Relaxed structures: Si3Ge3N8

In Si3Ge3N8, a fraction x of the Si atoms was replaced by Hf. Every composition used one cell of 14 atoms with 3 of these sites, and the atoms and the lattice relaxed.

Si3Ge3N8 (R-3m), relaxed in r2SCAN:
{"group": "R-3m", "cell": {"a": 5.624, "c": 13.854}, "sites": [["Ge", "3b", 0, 0, 0.5], ["Ge", "6c", 0, 0, 0.1237], ["N", "6c", 0, 0, 0.2605], ["N", "18h", 0.0251, 0.5126, 0.2573], ["Si", "9e", 0, 0.5, 0]]}

Si3Ge3N8 (R-3m), relaxed in r2SCAN+D3(BJ)-ATM:
{"group": "R-3m", "cell": {"a": 5.613, "c": 13.83}, "sites": [["Ge", "3b", 0, 0, 0.5], ["Ge", "6c", 0, 0, 0.1237], ["N", "6c", 0, 0, 0.2604], ["N", "18h", 0.025, 0.5125, 0.2573], ["Si", "9e", 0, 0.5, 0]]}

HfSi2Ge3N8 (C2/m), relaxed in r2SCAN+D3(BJ)-ATM:
{"group": "C2/m", "cell": {"a": 10.01, "b": 5.802, "c": 5.835, "beta": 124.88}, "sites": [["Ge", "2c", 0, 0, 0.5], ["Ge", "4i", 0.1177, 0.5, 0.8588], ["Hf", "2a", 0, 0, 0], ["N", "4i", 0.2442, 0, 0.7187], ["N", "4i", 0.2452, 0.5, 0.7177], ["N", "8j", 0.0187, 0.2455, 0.2808], ["Si", "4f", 0.25, 0.25, 0.5]]}

Hf2SiGe3N8 (C2/m), relaxed in PBEsol:
{"group": "C2/m", "cell": {"a": 10.306, "b": 6.015, "c": 5.977, "beta": 124.9}, "sites": [["Ge", "2c", 0, 0, 0.5], ["Ge", "4i", 0.1328, 0.5, 0.8849], ["Hf", "4f", 0.25, 0.25, 0.5], ["N", "4i", 0.2349, 0, 0.2352], ["N", "4i", 0.2421, 0, 0.7387], ["N", "8j", 0.0044, 0.2254, 0.7636], ["Si", "2a", 0, 0, 0]]}

Hf2SiGe3N8 (C2/m), relaxed in r2SCAN+D3(BJ)-ATM:
{"group": "C2/m", "cell": {"a": 10.29, "b": 6.016, "c": 5.969, "beta": 124.94}, "sites": [["Ge", "2c", 0, 0, 0.5], ["Ge", "4i", 0.1332, 0.5, 0.8853], ["Hf", "4f", 0.25, 0.25, 0.5], ["N", "4i", 0.2344, 0, 0.2344], ["N", "4i", 0.2416, 0, 0.7388], ["N", "8j", 0.0047, 0.2258, 0.7633], ["Si", "2a", 0, 0, 0]]}

Hf3Ge3N8 (R-3m), relaxed in r2SCAN+D3(BJ)-ATM:
{"group": "R-3m", "cell": {"a": 6.156, "c": 14.908}, "sites": [["Ge", "3a", 0, 0, 0], ["Ge", "6c", 0, 0, 0.3718], ["Hf", "9d", 0, 0.5, 0.5], ["N", "6c", 0, 0, 0.2468], ["N", "18h", 0.0096, 0.5048, 0.7476]]}
